Relaxed structures: C2H6Zn

In C2H6Zn, every C atom was replaced by Si or Ge. Each began in the structure of C2H6Zn, and the atoms and the lattice relaxed within its symmetry.

C2H6Zn (P21/c), relaxed in r2SCAN+D3(BJ) (our DFT code):
{"group": "P2_1/c", "cell": {"a": 3.842, "b": 6.666, "c": 7.431, "beta": 118.81}, "sites": [["C", "4e", 0.2895, 0.6975, 0.7087], ["H", "4e", 0.1415, 0.6567, 0.1674], ["H", "4e", 0.3228, 0.6512, 0.8572], ["H", "4e", 0.4134, 0.2151, 0.7744], ["Zn", "2a", 0, 0, 0]]}

C2H6Zn (P21/c), relaxed in rVV10 (our DFT code):
{"group": "P2_1/c", "cell": {"a": 3.891, "b": 6.769, "c": 7.507, "beta": 118.25}, "sites": [["C", "4e", 0.286, 0.697, 0.7078], ["H", "4e", 0.1374, 0.6592, 0.1663], ["H", "4e", 0.3155, 0.6503, 0.8546], ["H", "4e", 0.4199, 0.2145, 0.7763], ["Zn", "2a", 0, 0, 0]]}

C2H6Zn (P21/c), relaxed in HSE06+D3 (VASP):
{"group": "P2_1/c", "cell": {"a": 3.979, "b": 6.83, "c": 7.582, "beta": 119.45}, "sites": [["C", "4e", 0.2924, 0.6935, 0.7058], ["H", "4e", 0.1497, 0.6638, 0.1654], ["H", "4e", 0.331, 0.6491, 0.8531], ["H", "4e", 0.4215, 0.2095, 0.7795], ["Zn", "2a", 0, 0, 0]]}

Si2H6Zn (P21/c), relaxed in r2SCAN+D3(BJ) (our DFT code):
{"group": "P2_1/c", "cell": {"a": 4.388, "b": 7.556, "c": 7.793, "beta": 118.19}, "sites": [["H", "4e", 0.1446, 0.6238, 0.2304], ["H", "4e", 0.3294, 0.2318, 0.6966], ["H", "4e", 0.3338, 0.633, 0.9485], ["Si", "4e", 0.3053, 0.6962, 0.7607], ["Zn", "2a", 0, 0, 0]]}

Si2H6Zn (P21/c), relaxed in rVV10 (our DFT code):
{"group": "P2_1/c", "cell": {"a": 4.437, "b": 7.669, "c": 7.858, "beta": 117.64}, "sites": [["H", "4e", 0.1467, 0.6276, 0.2314], ["H", "4e", 0.3314, 0.6297, 0.9469], ["H", "4e", 0.3335, 0.2278, 0.6995], ["Si", "4e", 0.3051, 0.6939, 0.7606], ["Zn", "2a", 0, 0, 0]]}

Si2H6Zn (P21/c), relaxed in HSE06+D3 (VASP):
{"group": "P2_1/c", "cell": {"a": 4.397, "b": 7.644, "c": 8.134, "beta": 116.99}, "sites": [["H", "4e", 0.1625, 0.6221, 0.2089], ["H", "4e", 0.3257, 0.2285, 0.7349], ["H", "4e", 0.3585, 0.6405, 0.9221], ["Si", "4e", 0.3186, 0.6997, 0.739], ["Zn", "2a", 0, 0, 0]]}

Ge2H6Zn (P21/c), unstable to distortion according to a learned potential, relaxed in r2SCAN+D3(BJ) (our DFT code):
{"group": "P2_1/c", "cell": {"a": 4.532, "b": 7.529, "c": 8.082, "beta": 120.2}, "sites": [["Ge", "4e", 0.3002, 0.7, 0.7604], ["H", "4e", 0.1336, 0.6153, 0.2304], ["H", "4e", 0.3311, 0.2437, 0.6905], ["H", "4e", 0.3409, 0.6347, 0.9501], ["Zn", "2a", 0, 0, 0]]}

Ge2H6Zn (P21/c), unstable to distortion according to a learned potential, relaxed in rVV10 (our DFT code):
{"group": "P2_1/c", "cell": {"a": 4.583, "b": 7.607, "c": 8.151, "beta": 119.75}, "sites": [["Ge", "4e", 0.3017, 0.7002, 0.7609], ["H", "4e", 0.1359, 0.6144, 0.2333], ["H", "4e", 0.3307, 0.2442, 0.692], ["H", "4e", 0.3433, 0.6327, 0.9511], ["Zn", "2a", 0, 0, 0]]}

Ge2H6Zn (P21/c), unstable to distortion according to a learned potential, relaxed in HSE06+D3 (VASP):
{"group": "P2_1/c", "cell": {"a": 4.593, "b": 7.805, "c": 8.203, "beta": 119.13}, "sites": [["Ge", "4e", 0.298, 0.695, 0.7533], ["H", "4e", 0.1364, 0.6261, 0.2205], ["H", "4e", 0.3313, 0.6334, 0.939], ["H", "4e", 0.3411, 0.231, 0.704], ["Zn", "2a", 0, 0, 0]]}
